Relaxed structures: Pb2AlTaO6

In Pb2AlTaO6, every Pb atom was replaced by Ca, Sn or Ba. Each began in the structure of Pb2AlTaO6, and the atoms and the lattice relaxed within its symmetry.

Ca2AlTaO6 (P4/mmm), unstable to distortion according to a learned potential, relaxed in LDA (VASP):
{"group": "P4/mmm", "cell": {"a": 3.844, "c": 7.628}, "sites": [["Al", "1c", 0.5, 0.5, 0], ["Ca", "2g", 0, 0, 0.2039], ["O", "2e", 0, 0.5, 0.5], ["O", "2f", 0, 0.5, 0], ["O", "2h", 0.5, 0.5, 0.2445], ["Ta", "1d", 0.5, 0.5, 0.5]]}

Sn2AlTaO6 (P4/mmm), unstable to distortion according to a learned potential, relaxed in LDA (VASP):
{"group": "P4/mmm", "cell": {"a": 3.898, "c": 7.712}, "sites": [["Al", "1c", 0.5, 0.5, 0], ["O", "2e", 0, 0.5, 0.5], ["O", "2f", 0, 0.5, 0], ["O", "2h", 0.5, 0.5, 0.2433], ["Sn", "2g", 0, 0, 0.2118], ["Ta", "1d", 0.5, 0.5, 0.5]]}

Ba2AlTaO6 (P4/mmm), relaxed in LDA (VASP):
{"group": "P4/mmm", "cell": {"a": 3.976, "c": 7.934}, "sites": [["Al", "1c", 0.5, 0.5, 0], ["Ba", "2g", 0, 0, 0.2263], ["O", "2e", 0, 0.5, 0.5], ["O", "2f", 0, 0.5, 0], ["O", "2h", 0.5, 0.5, 0.2523], ["Ta", "1d", 0.5, 0.5, 0.5]]}

Ca2AlTaO6 (P4/mmm), held on the lattice of Pb2AlTaO6, relaxed in LDA (VASP):
{"group": "P4/mmm", "cell": {"a": 3.919, "c": 7.75}, "sites": [["Al", "1c", 0.5, 0.5, 0], ["Ca", "2g", 0, 0, 0.2023], ["O", "2e", 0, 0.5, 0.5], ["O", "2f", 0, 0.5, 0], ["O", "2h", 0.5, 0.5, 0.2458], ["Ta", "1d", 0.5, 0.5, 0.5]]}
